Relaxed structures from a DFT study of GaAs (F-43m) with Si on 6.25% of the Ga sites (1.4×10²¹ cm⁻³); periodic array of neutral dopants, at the undoped r2SCAN lattice

They can include metastable forms, forms that only their symmetry keeps from distorting, and reference structures, such as a clean host or a free molecule. Many lattices were held, and may come from another functional.

A doped cell (Ga15SiAs16), relaxed in r2SCAN on the undoped crystal's lattice:
{"group": "I-43m", "cell": {"a": 11.336}, "sites": [["As", "8c", 0.1223, 0.1223, 0.1223], ["As", "24g", 0.1244, 0.3741, 0.3741], ["Ga", "6b", 0, 0, 0.5], ["Ga", "24g", 0.0023, 0.2497, 0.7503], ["Si", "2a", 0, 0, 0]]}
